Relaxed structures: Ga2AlAs3

Films of Ga2AlAs3 were cut with (010) or (100) faces. Each has the bulk's composition, and bare surfaces. Indices refer to the conventional cell of the ordered crystal (Imm2). On the cubic axes of the simpler crystal in which Al and Ga aren't told apart, (010) is of the type {110} and (100) is of the type {110}. The in-plane lattice was held at the bulk's, and all atoms relaxed.

The (100) surface of Ga2AlAs3 (Imm2), 10.2 Å film, relaxed in PBE (VASP):
30
Lattice="12.1834 0 0 0 5.7354 0 0 0 21.1429" pbc="T T F"
As 0 1.365 6.279
As 4.066 1.357 6.269
As 8.118 1.357 6.269
Al 6.092 2.543 6.982
Ga 2.038 2.559 6.965
Ga 10.146 2.559 6.965
Ga 4.059 0.142 8.463
Ga 8.124 0.142 8.463
Al 0 0.15 8.458
As 2.023 4.438 8.545
As 6.092 4.424 8.541
As 10.16 4.438 8.545
As 0 1.503 10.571
As 4.071 1.522 10.571
As 8.113 1.522 10.571
Ga 2.03 2.97 10.571
Al 6.092 2.985 10.571
Ga 10.154 2.97 10.571
As 2.024 4.438 12.598
As 6.092 4.424 12.602
As 10.16 4.438 12.598
Ga 4.06 0.142 12.679
Ga 8.124 0.142 12.679
Al 0 0.15 12.684
Al 6.092 2.544 14.161
Ga 2.038 2.559 14.177
Ga 10.146 2.559 14.177
As 0 1.365 14.864
As 4.066 1.358 14.874
As 8.118 1.358 14.874
